Relaxed structures from a DFT study of N on As's site in AlAs (F-43m)

They can include metastable forms and reference structures, such as a clean host or a free molecule. Learned potentials proposed many of the starting structures, and made any amorphous part.

A periodic cell (Al27As26N), relaxed in r2SCAN:
54
Lattice="-8.5181 0 8.5181 0 8.5181 8.5181 -8.5181 8.5181 0" pbc="T T T"
Al -8.522 5.69 2.843
Al -11.342 8.515 2.845
As -7.088 7.165 4.191
As -9.874 9.954 4.194
As -4.263 4.261 4.251
Al -8.517 2.847 5.696
Al -2.838 2.848 5.678
Al -11.354 5.68 5.678
Al -5.675 5.685 5.679
Al -14.188 8.515 5.693
Al -8.523 8.516 5.663
As -9.934 7.097 7.099
As -4.261 7.11 7.103
As -7.096 9.938 7.087
As -9.928 12.778 7.103
As -7.071 4.197 7.162
As -12.837 9.954 7.162
Al -11.339 2.846 8.516
Al -14.189 5.69 8.512
Al -8.519 5.66 8.513
Al -2.838 5.684 8.517
Al -11.366 8.517 8.511
Al -5.686 8.528 8.527
Al -8.508 11.351 8.524
Al -16.794 8.754 8.757
Al -14.43 11.115 8.754
As -7.095 7.086 9.937
As -12.842 7.167 9.945
N -15.613 9.94 9.937
As -9.942 9.939 9.938
As -4.247 9.939 9.937
As -12.84 12.712 9.916
As -7.096 12.786 9.937
As -9.868 15.685 9.926
As -9.871 4.196 9.959
Al -14.431 8.751 11.12
Al -16.799 11.115 11.12
Al -8.503 8.527 11.347
Al -5.683 11.351 11.35
Al -11.353 5.685 11.357
Al -11.369 11.365 11.357
Al -14.19 14.178 11.362
As -12.841 9.927 12.708
As -15.637 12.713 12.711
As -9.929 7.111 12.77
As -7.095 9.94 12.787
As -9.935 12.775 12.778
As -12.775 15.615 12.777
Al -8.516 5.685 14.194
Al -11.355 8.524 14.196
Al -14.193 11.365 14.18
As -12.773 12.776 15.614
As -9.869 9.924 15.684
As -15.624 15.684 15.684

A periodic cell (Al27As26N, charge -2), relaxed in r2SCAN:
54
Lattice="-8.5181 0 8.5181 0 8.5181 8.5181 -8.5181 8.5181 0" pbc="T T T"
Al -5.684 2.841 2.85
Al -8.538 5.704 2.854
Al -11.337 8.51 2.861
As -7.079 7.16 4.204
As -9.891 9.974 4.204
As -4.264 4.265 4.267
Al -8.547 8.511 5.649
Al -8.52 2.841 5.72
Al -5.71 5.671 5.686
Al -14.189 8.513 5.718
Al -11.365 11.324 5.689
As -9.941 7.083 7.107
As -4.26 7.094 7.101
As -7.116 9.93 7.099
As -9.943 12.782 7.102
As -7.058 4.175 7.179
As -12.846 9.971 7.167
Al -11.334 2.84 8.526
Al -8.529 5.619 8.523
Al -14.199 5.702 8.514
Al -11.396 8.511 8.506
Al -5.688 8.508 8.521
Al -8.532 11.356 8.523
Al -11.358 14.19 8.553
Al -16.786 8.76 8.813
Al -14.45 11.028 8.812
As -7.11 7.083 9.942
As -9.953 9.931 9.942
As -4.265 9.931 9.947
As -12.851 12.702 9.897
As -7.109 12.785 9.945
As -9.89 15.676 9.919
As -9.885 4.183 9.989
As -12.843 7.156 9.965
N -15.624 9.892 9.953
Al -14.458 8.758 11.09
Al -16.795 11.033 11.093
Al -11.371 5.676 11.337
Al -8.531 8.507 11.365
Al -11.401 11.361 11.361
Al -14.208 14.137 11.361
As -12.846 9.909 12.729
As -15.677 12.695 12.71
As -9.953 7.093 12.79
As -7.103 9.931 12.785
As -9.943 12.767 12.784
As -12.795 15.601 12.778
Al -11.366 8.538 14.204
Al -14.216 11.36 14.17
Al -17.015 14.195 14.209
Al -11.367 14.184 14.201
As -12.789 12.767 15.621
As -9.885 9.906 15.681
As -15.652 15.687 15.69

A periodic cell (Al27As26N, charge -1, atomic moments summing to 0.3 μB), relaxed in r2SCAN:
54
Lattice="-8.5181 0 8.5181 0 8.5181 8.5181 -8.5181 8.5181 0" pbc="T T T"
Al -5.68 2.847 2.843
Al -8.525 5.704 2.845
Al -11.339 8.523 2.853
As -7.087 7.172 4.198
As -9.885 9.97 4.205
As -4.259 4.27 4.264
Al -8.516 2.852 5.704
Al -5.691 5.688 5.68
Al -14.183 8.523 5.703
Al -8.534 8.523 5.659
Al -11.356 11.351 5.686
As -9.938 7.098 7.1
As -4.261 7.112 7.1
As -7.102 9.943 7.094
As -9.936 12.791 7.103
As -7.065 4.197 7.167
As -12.833 9.97 7.157
Al -11.336 2.851 8.524
Al -14.195 5.702 8.514
Al -8.521 5.653 8.516
Al -11.378 8.523 8.505
Al -5.685 8.526 8.524
Al -8.518 11.363 8.52
Al -11.356 14.207 8.533
Al -16.786 8.767 8.783
Al -14.432 11.074 8.773
As -7.101 7.097 9.94
As -12.838 7.169 9.949
N -15.619 9.924 9.943
As -9.944 9.944 9.936
As -4.257 9.945 9.942
As -12.842 12.719 9.909
As -7.1 12.79 9.94
As -9.879 15.69 9.927
As -9.874 4.201 9.97
Al -14.444 8.765 11.104
Al -16.799 11.075 11.114
Al -11.361 5.687 11.348
Al -8.514 8.528 11.356
Al -11.381 11.37 11.356
Al -14.195 14.171 11.361
As -12.839 9.931 12.719
As -15.651 12.717 12.709
As -9.937 7.109 12.777
As -7.095 9.945 12.785
As -9.938 12.782 12.777
As -12.779 15.617 12.778
Al -11.357 8.536 14.198
Al -14.204 11.371 14.175
Al -17.024 14.207 14.201
Al -11.36 14.195 14.199
As -12.78 12.78 15.619
As -9.877 9.929 15.68
As -15.632 15.693 15.683

A periodic cell (Al64As63N), relaxed in r2SCAN:
128
Lattice="-11.3574 0 11.3574 0 11.3574 11.3574 -11.3574 11.3574 0" pbc="T T T"
Al -11.361 8.533 2.841
Al -14.181 11.354 2.843
As -9.932 10.02 4.176
As -12.696 12.786 4.177
As -4.253 4.256 4.254
As -7.103 7.104 4.254
Al -8.524 8.555 5.641
Al -14.16 14.192 5.641
Al -11.357 5.682 5.684
Al -5.68 5.677 5.678
Al -14.196 8.518 5.678
Al -2.84 8.518 5.679
Al -17.031 11.358 5.684
Al -11.361 11.354 5.662
As -7.103 4.255 7.106
As -9.926 7.099 7.096
As -4.26 7.098 7.098
As -12.775 9.939 7.096
As -7.103 9.942 7.092
As -15.616 12.789 7.099
As -9.938 12.777 7.09
As -12.773 15.613 7.092
Al -11.36 2.841 8.536
Al -14.198 5.68 8.517
Al -2.839 5.677 8.519
Al -17.037 8.518 8.519
Al -11.356 8.511 8.513
Al -5.679 8.517 8.519
Al -19.872 11.354 8.535
Al -14.202 11.357 8.514
Al -8.522 11.361 8.517
Al -11.353 14.192 8.517
Al -8.525 5.64 8.556
Al -17.074 14.191 8.556
As -12.776 7.095 9.939
As -7.103 7.092 9.942
As -15.619 9.938 9.94
As -9.941 9.935 9.936
As -4.253 9.943 9.941
As -12.781 12.775 9.935
As -7.096 12.78 9.935
As -15.624 15.613 9.942
As -9.935 15.62 9.934
As -12.773 18.462 9.942
As -9.928 4.177 10.021
As -18.538 12.786 10.02
Al -14.18 2.84 11.356
Al -17.031 5.682 11.358
Al -11.36 5.66 11.355
Al -19.874 8.533 11.355
Al -14.202 8.511 11.36
Al -8.522 8.516 11.361
Al -17.053 11.354 11.354
Al -11.358 11.357 11.357
Al -5.678 11.36 11.361
Al -14.199 14.192 11.361
Al -8.517 14.197 11.357
Al -17.075 16.998 11.363
Al -11.353 17.036 11.361
Al -14.159 19.912 11.363
Al -22.472 11.598 11.601
Al -20.119 13.951 11.601
As -12.695 4.176 12.787
As -15.619 7.099 12.789
As -9.938 7.09 12.777
As -12.779 9.935 12.774
As -7.096 9.935 12.779
As -18.539 10.02 12.783
N -21.296 12.777 12.777
As -15.625 12.777 12.777
As -9.938 12.778 12.777
As -4.251 12.777 12.778
As -18.539 15.534 12.767
As -12.781 15.62 12.78
As -7.095 15.62 12.774
As -15.615 18.456 12.765
As -9.938 18.464 12.777
As -12.696 21.378 12.77
Al -20.118 11.597 13.955
Al -22.472 13.951 13.954
Al -14.159 5.64 14.191
Al -11.354 8.515 14.194
Al -17.074 8.556 14.191
Al -14.197 11.361 14.193
Al -8.518 11.356 14.198
Al -17.054 14.198 14.198
Al -11.358 14.197 14.198
Al -5.677 14.193 14.193
Al -19.873 17.018 14.199
Al -14.202 17.039 14.197
Al -8.523 17.035 14.193
Al -17.032 19.869 14.195
As -18.539 12.769 15.534
As -21.306 15.535 15.533
As -12.774 7.092 15.613
As -15.623 9.943 15.612
As -9.936 9.935 15.619
As -12.78 12.78 15.619
As -7.096 12.775 15.62
As -15.621 15.614 15.616
As -9.941 15.619 15.62
As -18.457 18.453 15.616
As -12.776 18.459 15.615
As -15.615 21.296 15.615
Al -17.074 11.362 16.999
Al -11.354 11.361 17.038
Al -19.875 14.198 17.018
Al -14.202 14.195 17.041
Al -8.522 14.192 17.038
Al -22.709 16.998 16.998
Al -17.035 17.037 17.037
Al -19.878 19.869 17.041
As -12.774 9.942 18.462
As -15.617 12.766 18.456
As -9.938 12.777 18.465
As -18.457 15.614 18.451
As -12.777 15.615 18.46
As -21.308 18.456 18.458
As -15.617 18.459 18.456
As -18.458 21.296 18.458
Al -14.159 11.363 19.913
Al -17.031 14.195 19.871
Al -19.876 17.04 19.87
Al -22.71 19.913 19.913
As -15.612 15.614 21.296
As -18.458 18.459 21.297
As -12.695 12.769 21.378
As -21.303 21.378 21.378

A periodic cell (Al64As63N, charge -1, atomic moments summing to 0.3 μB), relaxed in r2SCAN:
128
Lattice="-11.3574 0 11.3574 0 11.3574 11.3574 -11.3574 11.3574 0" pbc="T T T"
Al -5.678 5.679 0.003
Al -5.669 2.835 2.837
Al -8.523 5.687 2.834
Al -11.364 8.545 2.844
Al -14.169 11.351 2.847
As -9.92 10.025 4.172
As -12.703 12.795 4.183
As -4.249 4.255 4.257
As -7.104 7.108 4.255
Al -8.531 8.559 5.636
Al -14.155 14.177 5.641
Al -5.678 0.003 5.681
Al -8.521 2.835 5.687
Al -11.356 5.678 5.681
Al -5.679 5.679 5.677
Al -14.195 8.517 5.677
Al -11.368 11.352 5.651
As -7.101 4.256 7.105
As -9.931 7.098 7.101
As -4.259 7.101 7.098
As -12.777 9.938 7.096
As -7.105 9.944 7.09
As -15.616 12.787 7.097
As -9.939 12.777 7.08
As -12.775 15.614 7.089
Al -14.194 5.676 8.52
Al -2.84 5.678 8.517
Al -11.359 8.514 8.519
Al -5.68 8.519 8.518
Al -19.867 11.353 8.545
Al -14.198 11.361 8.515
Al -8.525 11.362 8.51
Al -11.354 14.193 8.508
Al -5.681 14.196 8.517
Al -8.521 17.036 8.514
Al -11.358 2.842 8.551
Al -8.527 5.633 8.562
Al -17.077 14.178 8.554
As -12.771 7.088 9.943
As -7.103 7.093 9.942
As -15.618 9.938 9.937
As -9.935 9.939 9.939
As -4.25 9.941 9.943
As -12.775 12.783 9.939
As -7.1 12.772 9.939
As -15.628 15.613 9.939
As -9.941 15.616 9.939
As -12.773 18.465 9.939
As -9.909 4.169 10.025
As -18.531 12.796 10.011
Al -17.064 11.353 11.348
Al -14.165 2.844 11.354
Al -11.359 5.639 11.356
Al -19.871 8.544 11.351
Al -14.195 8.514 11.357
Al -8.524 8.507 11.363
Al -11.359 11.356 11.356
Al -5.67 11.36 11.364
Al -14.207 14.194 11.36
Al -8.516 14.197 11.356
Al -17.078 16.995 11.369
Al -11.354 17.045 11.361
Al -14.153 19.912 11.37
Al -22.47 11.61 11.621
Al -20.111 13.917 11.615
As -12.698 4.178 12.802
As -15.615 7.1 12.783
As -9.939 7.079 12.778
As -12.776 9.939 12.78
As -7.1 9.939 12.774
As -18.538 10.018 12.791
N -21.296 12.763 12.777
As -15.634 12.778 12.776
As -9.938 12.778 12.777
As -4.242 12.778 12.777
As -18.536 15.535 12.751
As -12.775 15.616 12.773
As -7.101 15.616 12.781
As -15.619 18.457 12.769
As -9.939 18.474 12.776
As -12.697 21.376 12.759
Al -20.119 11.608 13.936
Al -22.478 13.916 13.94
Al -14.155 5.638 14.186
Al -11.353 8.508 14.192
Al -17.08 8.555 14.183
Al -14.206 11.361 14.19
Al -8.517 11.355 14.197
Al -17.069 14.201 14.198
Al -11.36 14.197 14.198
Al -19.873 16.997 14.198
Al -14.199 17.036 14.193
Al -17.038 19.871 14.197
As -18.538 12.757 15.536
As -21.325 15.527 15.526
As -12.773 7.092 15.613
As -15.626 9.942 15.61
As -9.941 9.939 15.615
As -12.776 12.772 15.615
As -7.1 12.781 15.614
As -15.622 15.613 15.611
As -9.935 15.616 15.614
As -18.463 18.447 15.611
As -12.775 18.458 15.614
As -15.616 21.296 15.615
Al -14.196 8.519 17.035
Al -17.076 11.366 16.997
Al -11.351 11.361 17.044
Al -19.877 14.201 17.002
Al -14.196 14.196 17.035
Al -22.705 16.99 16.992
Al -17.039 17.033 17.033
Al -19.875 19.871 17.036
As -18.462 15.612 18.448
As -12.772 9.943 18.463
As -15.617 12.774 18.456
As -9.937 12.778 18.472
As -12.773 15.612 18.462
As -21.303 18.457 18.453
As -15.617 18.455 18.455
As -18.457 21.296 18.457
Al -14.157 11.366 19.914
Al -22.702 19.918 19.919
Al -17.039 19.874 19.877
As -15.613 15.614 21.297
As -18.459 18.457 21.296
As -12.697 12.756 21.375
As -21.314 21.384 21.382

A periodic cell (Al27As26N), relaxed in HSE06:
54
Lattice="-8.5181 0 8.5181 0 8.5181 8.5181 -8.5181 8.5181 0" pbc="T T T"
Al -8.522 5.69 2.843
Al -11.342 8.515 2.845
As -7.088 7.165 4.191
As -9.874 9.954 4.194
As -4.263 4.261 4.251
Al -8.517 2.847 5.696
Al -2.838 2.848 5.678
Al -11.354 5.68 5.678
Al -5.675 5.685 5.679
Al -14.188 8.515 5.693
Al -8.523 8.516 5.663
As -9.934 7.097 7.099
As -4.261 7.11 7.103
As -7.096 9.938 7.087
As -9.928 12.778 7.103
As -7.071 4.197 7.162
As -12.837 9.954 7.162
Al -11.339 2.846 8.516
Al -14.189 5.69 8.512
Al -8.519 5.66 8.513
Al -2.838 5.684 8.517
Al -11.366 8.517 8.511
Al -5.686 8.528 8.527
Al -8.508 11.351 8.524
Al -16.794 8.754 8.757
Al -14.43 11.115 8.754
As -7.095 7.086 9.937
As -12.842 7.167 9.945
N -15.613 9.94 9.937
As -9.942 9.939 9.938
As -4.247 9.939 9.937
As -12.84 12.712 9.916
As -7.096 12.786 9.937
As -9.868 15.685 9.926
As -9.871 4.196 9.959
Al -14.431 8.751 11.12
Al -16.799 11.115 11.12
Al -8.503 8.527 11.347
Al -5.683 11.351 11.35
Al -11.353 5.685 11.357
Al -11.369 11.365 11.357
Al -14.19 14.178 11.362
As -12.841 9.927 12.708
As -15.637 12.713 12.711
As -9.929 7.111 12.77
As -7.095 9.94 12.787
As -9.935 12.775 12.778
As -12.775 15.615 12.777
Al -8.516 5.685 14.194
Al -11.355 8.524 14.196
Al -14.193 11.365 14.18
As -12.773 12.776 15.614
As -9.869 9.924 15.684
As -15.624 15.684 15.684

A periodic cell (Al27As26N, charge -1, net moment 1 μB), relaxed in HSE06:
54
Lattice="-8.5181 0 8.5181 0 8.5181 8.5181 -8.5181 8.5181 0" pbc="T T T"
Al -8.531 5.712 2.849
Al -11.331 8.52 2.858
As -7.076 7.174 4.194
As -9.882 9.982 4.202
As -4.263 4.268 4.257
Al -8.535 8.52 5.649
Al -8.518 2.857 5.72
Al -11.358 5.68 5.68
Al -5.689 5.688 5.678
Al -14.183 8.521 5.712
Al -11.358 11.351 5.681
As -9.932 7.098 7.104
As -4.264 7.111 7.106
As -7.102 9.947 7.081
As -9.933 12.785 7.103
As -7.049 4.2 7.169
As -12.834 9.98 7.16
Al -11.323 2.856 8.517
Al -8.525 5.637 8.516
Al -14.19 5.713 8.51
Al -11.386 8.518 8.504
Al -5.688 8.532 8.527
Al -8.515 11.358 8.526
Al -11.352 14.206 8.532
Al -16.785 8.769 8.782
Al -14.432 11.075 8.772
As -7.098 7.083 9.937
N -15.618 9.926 9.941
As -9.957 9.946 9.941
As -4.242 9.947 9.939
As -12.843 12.72 9.892
As -7.099 12.804 9.941
As -9.876 15.695 9.917
As -9.877 4.199 9.987
As -12.841 7.173 9.962
Al -14.446 8.768 11.103
Al -16.798 11.075 11.113
Al -8.509 8.528 11.35
Al -11.361 5.69 11.351
Al -11.394 11.377 11.359
Al -5.684 11.357 11.356
Al -14.195 14.155 11.364
As -12.839 9.918 12.716
As -15.667 12.715 12.712
As -9.934 7.115 12.777
As -7.101 9.946 12.798
As -9.936 12.777 12.78
As -12.786 15.617 12.775
Al -11.36 8.533 14.2
Al -14.198 11.374 14.162
Al -17.025 14.207 14.202
As -12.781 12.779 15.618
As -9.876 9.915 15.68
As -15.643 15.695 15.685

A periodic cell (Al27As26N, charge -2), relaxed in HSE06:
54
Lattice="-8.5181 0 8.5181 0 8.5181 8.5181 -8.5181 8.5181 0" pbc="T T T"
Al -5.685 2.836 2.848
Al -2.856 5.675 2.82
Al -8.54 5.707 2.855
Al -11.334 8.511 2.865
As -7.079 7.166 4.2
As -9.89 9.98 4.201
As -4.266 4.263 4.27
Al -8.55 8.512 5.646
Al -8.52 2.846 5.731
Al -5.716 5.674 5.681
Al -14.187 8.513 5.724
Al -2.848 8.535 5.686
Al -11.363 11.322 5.688
As -9.938 7.084 7.108
As -4.261 7.089 7.101
As -7.111 9.932 7.091
As -9.946 12.782 7.104
As -7.041 4.176 7.182
As -12.846 9.981 7.167
Al -11.324 2.845 8.525
Al -8.53 5.611 8.52
Al -14.198 5.707 8.512
Al -11.4 8.511 8.503
Al -5.688 8.508 8.523
Al -8.529 11.353 8.523
Al -11.355 14.192 8.557
Al -16.785 8.759 8.812
Al -14.449 11.024 8.811
As -7.108 7.074 9.943
As -9.96 9.933 9.944
As -4.257 9.933 9.943
As -12.854 12.703 9.885
As -7.108 12.789 9.945
As -9.889 15.683 9.917
As -9.882 4.184 10.003
As -12.843 7.16 9.969
N -15.623 9.888 9.95
Al -14.458 8.757 11.088
Al -16.795 11.026 11.09
Al -8.527 8.508 11.364
Al -11.41 11.365 11.361
Al -14.205 14.129 11.366
As -12.848 9.9 12.727
As -15.692 12.694 12.705
As -9.951 7.09 12.791
As -7.106 9.933 12.796
As -9.944 12.764 12.784
As -12.797 15.603 12.778
Al -14.215 11.366 14.159
Al -17.013 14.192 14.212
Al -11.367 14.185 14.202
As -12.791 12.764 15.622
As -9.884 9.899 15.681
As -15.657 15.689 15.69

A periodic cell (Al27As26N), relaxed in DD-RSH-CAM:
54
Lattice="-8.5181 0 8.5181 0 8.5181 8.5181 -8.5181 8.5181 0" pbc="T T T"
Al -8.522 5.69 2.843
Al -11.342 8.515 2.845
As -7.088 7.165 4.191
As -9.874 9.954 4.194
As -4.263 4.261 4.251
Al -8.517 2.847 5.696
Al -2.838 2.848 5.678
Al -11.354 5.68 5.678
Al -5.675 5.685 5.679
Al -14.188 8.515 5.693
Al -8.523 8.516 5.663
As -9.934 7.097 7.099
As -4.261 7.11 7.103
As -7.096 9.938 7.087
As -9.928 12.778 7.103
As -7.071 4.197 7.162
As -12.837 9.954 7.162
Al -11.339 2.846 8.516
Al -14.189 5.69 8.512
Al -8.519 5.66 8.513
Al -2.838 5.684 8.517
Al -11.366 8.517 8.511
Al -5.686 8.528 8.527
Al -8.508 11.351 8.524
Al -16.794 8.754 8.757
Al -14.43 11.115 8.754
As -7.095 7.086 9.937
As -12.842 7.167 9.945
N -15.613 9.94 9.937
As -9.942 9.939 9.938
As -4.247 9.939 9.937
As -12.84 12.712 9.916
As -7.096 12.786 9.937
As -9.868 15.685 9.926
As -9.871 4.196 9.959
Al -14.431 8.751 11.12
Al -16.799 11.115 11.12
Al -8.503 8.527 11.347
Al -5.683 11.351 11.35
Al -11.353 5.685 11.357
Al -11.369 11.365 11.357
Al -14.19 14.178 11.362
As -12.841 9.927 12.708
As -15.637 12.713 12.711
As -9.929 7.111 12.77
As -7.095 9.94 12.787
As -9.935 12.775 12.778
As -12.775 15.615 12.777
Al -8.516 5.685 14.194
Al -11.355 8.524 14.196
Al -14.193 11.365 14.18
As -12.773 12.776 15.614
As -9.869 9.924 15.684
As -15.624 15.684 15.684

A periodic cell (Al27As26N, charge -1, net moment 1 μB), relaxed in DD-RSH-CAM:
54
Lattice="-8.5181 0 8.5181 0 8.5181 8.5181 -8.5181 8.5181 0" pbc="T T T"
Al -8.531 5.712 2.85
Al -11.33 8.519 2.858
As -7.074 7.175 4.193
As -9.88 9.984 4.199
As -4.263 4.268 4.257
Al -8.535 8.519 5.648
Al -8.518 2.857 5.721
Al -11.358 5.68 5.68
Al -5.689 5.688 5.678
Al -14.183 8.52 5.713
Al -11.358 11.351 5.681
As -9.932 7.098 7.104
As -4.264 7.111 7.106
As -7.102 9.947 7.08
As -9.933 12.785 7.103
As -7.047 4.199 7.17
As -12.836 9.983 7.162
Al -11.322 2.856 8.517
Al -8.525 5.635 8.516
Al -14.19 5.713 8.51
Al -11.386 8.518 8.505
Al -5.688 8.531 8.527
Al -8.515 11.358 8.526
Al -11.352 14.206 8.533
Al -16.781 8.772 8.786
Al -14.437 11.073 8.775
As -7.098 7.082 9.937
N -15.618 9.926 9.941
As -9.958 9.946 9.941
As -4.241 9.947 9.939
As -12.844 12.718 9.89
As -7.099 12.805 9.941
As -9.874 15.697 9.915
As -9.876 4.198 9.989
As -12.843 7.175 9.964
Al -14.45 8.771 11.1
Al -16.793 11.073 11.109
Al -11.361 5.69 11.35
Al -8.509 8.528 11.35
Al -11.395 11.377 11.359
Al -5.685 11.356 11.356
Al -14.195 14.153 11.364
As -12.841 9.916 12.714
As -15.669 12.714 12.711
As -9.935 7.115 12.777
As -7.101 9.946 12.798
As -9.936 12.777 12.779
As -12.787 15.617 12.775
Al -11.36 8.533 14.2
Al -14.198 11.374 14.161
Al -17.025 14.207 14.202
As -12.781 12.779 15.618
As -9.875 9.913 15.681
As -15.645 15.697 15.686

A periodic cell (Al27As26N, charge -2), relaxed in DD-RSH-CAM:
54
Lattice="-8.5181 0 8.5181 0 8.5181 8.5181 -8.5181 8.5181 0" pbc="T T T"
Al -5.685 2.836 2.848
Al -2.856 5.675 2.819
Al -8.54 5.707 2.855
Al -11.334 8.51 2.865
As -7.077 7.168 4.198
As -9.887 9.983 4.198
As -4.266 4.263 4.27
Al -8.55 8.512 5.645
Al -8.52 2.846 5.732
Al -5.716 5.674 5.681
Al -14.187 8.512 5.725
Al -2.848 8.536 5.687
Al -11.363 11.321 5.688
As -9.938 7.084 7.109
As -4.261 7.088 7.101
As -7.111 9.932 7.091
As -9.946 12.782 7.104
As -7.039 4.174 7.184
As -12.849 9.984 7.17
Al -11.323 2.845 8.525
Al -8.529 5.61 8.521
Al -14.198 5.707 8.512
Al -11.4 8.511 8.503
Al -5.688 8.507 8.523
Al -8.529 11.353 8.523
Al -11.355 14.192 8.558
Al -16.779 8.763 8.816
Al -14.455 11.02 8.814
As -7.108 7.075 9.943
N -15.623 9.889 9.95
As -9.96 9.933 9.944
As -4.257 9.933 9.943
As -12.857 12.7 9.882
As -7.108 12.79 9.945
As -9.886 15.686 9.916
As -9.879 4.182 10.005
As -12.846 7.163 9.971
Al -14.464 8.761 11.084
Al -16.789 11.022 11.087
Al -8.527 8.508 11.364
Al -11.411 11.365 11.361
Al -14.206 14.128 11.366
As -12.85 9.898 12.724
As -15.694 12.692 12.703
As -9.951 7.09 12.791
As -7.106 9.933 12.796
As -9.944 12.763 12.784
As -12.798 15.603 12.778
Al -14.215 11.365 14.158
Al -17.012 14.192 14.212
Al -11.367 14.184 14.202
As -12.791 12.764 15.622
As -9.882 9.897 15.684
As -15.659 15.691 15.692
